Monoclinic Ga4Al2P3Sb3 from first principles

This crystal was modelled from Ga4Al2P3As3 (Pm; itself made from GaP by substitution) by replacing As by Sb.

How was it computed?
We optimised the atoms and lattice with plane-wave PBEsol in our DFT code, keeping the symmetry. We then ran the hybrid r2SCAN0 (our DFT code) on the result. For comparison we relaxed it with the machine-learned potential PET-OMat-S.

Computing times, on virtual CPUs of a shared Intel Xeon (Granite Rapids) server
Method | k-points | One run
PBEsol (our DFT code) | 4×7×3 | 3.4 min on 1 CPU
SCAN (VASP) | 4×7×3 | not given
r2SCAN0 (our DFT code) | 2×4×2 | 4.4 min on 4 CPUs
PET-OMat-S | n/a | under 1 s on 1 CPU
One run is the wall time to compute the 12-atom cell from scratch, at fixed geometry with those k-points, plus any analysis of its bands, orbitals and charges, which differs between methods.

The formation energy's elemental references include orthorhombic P.

Where are the atoms?
Monoclinic, Pm (No. 6), with a = 7.089 Å, b = 4.090 Å, c = 10.050 Å, β = 90.0°
Al 1b (0.856, 1/2, 0.6815), 1a (0.308, 0, 0.6730)
P 1b (0.164, 1/2, 0.0723), 1a (0.997, 0, 0.7616), 1a (0.670, 0, 0.0842)
Ga 1a (0.000, 0, 0.0019), 1a (0.670, 0, 0.3189), 1b (0.501, 1/2, 0.0180), 1b (0.163, 1/2, 0.3046)
Sb 1b (0.502, 1/2, 0.7580), 1a (0.328, 0, 0.4081), 1b (0.839, 1/2, 0.4180)

What does the calculation predict?
Property | PBEsol | r2SCAN0 | PET-OMat-S
Band gap (eV) | 0.00 | 1.18 | n/a
Formation energy (eV/atom) | −0.214 | n/a | −0.238
Volume per atom (Å³) | 24.28 | n/a | 25.27
Bulk modulus (GPa) | 64 | n/a | 57
Highest TO phonon at Γ (cm⁻¹) | 401 | n/a | 390

It has no band gap in PBEsol.

What is known of its stability?
At 0 K, PBEsol finds no imaginary vibration at the zone centre.